Relaxed structures: Bi2S3

A uniaxial stress strained Bi2S3 along [11-20]. Positive strain is tensile. The atoms and the rest of the lattice relaxed, so that the only stress is the imposed one.

Bi2S3 (R-3m), -2% uniaxial strain along [11-20], relaxed in PBE+D3(BJ) (GPAW):
{"group": "C2/m", "cell": {"a": 6.986, "b": 3.931, "c": 9.507, "beta": 104.92}, "sites": [["Bi", "4i", 0.0993, 0.5, 0.7973], ["S", "2a", 0, 0, 0], ["S", "4i", 0.2127, 0, 0.6381]]}

Bi2S3 (R-3m), -1% uniaxial strain along [11-20], relaxed in PBE+D3(BJ) (GPAW):
{"group": "C2/m", "cell": {"a": 6.967, "b": 3.971, "c": 9.457, "beta": 104.59}, "sites": [["Bi", "4i", 0.0991, 0.5, 0.7971], ["S", "2a", 0, 0, 0], ["S", "4i", 0.2127, 0, 0.6383]]}

Bi2S3 (R-3m), +1% uniaxial strain along [11-20], relaxed in PBE+D3(BJ) (GPAW):
{"group": "C2/m", "cell": {"a": 6.929, "b": 4.052, "c": 9.357, "beta": 103.91}, "sites": [["Bi", "4i", 0.099, 0.5, 0.7968], ["S", "2a", 0, 0, 0], ["S", "4i", 0.2129, 0, 0.6386]]}

Bi2S3 (R-3m), +2% uniaxial strain along [11-20], relaxed in PBE+D3(BJ) (GPAW):
{"group": "C2/m", "cell": {"a": 6.909, "b": 4.092, "c": 9.305, "beta": 103.57}, "sites": [["Bi", "4i", 0.099, 0.5, 0.7966], ["S", "2a", 0, 0, 0], ["S", "4i", 0.2131, 0, 0.6386]]}

Bi2S3 (R-3m), +2% uniaxial strain along [11-20], other dimensions held, relaxed in PBE+D3(BJ) (GPAW):
{"group": "C2/m", "cell": {"a": 6.948, "b": 4.092, "c": 9.407, "beta": 104.25}, "sites": [["Bi", "4i", 0.0975, 0.5, 0.798], ["S", "2a", 0, 0, 0], ["S", "4i", 0.2105, 0, 0.6416]]}
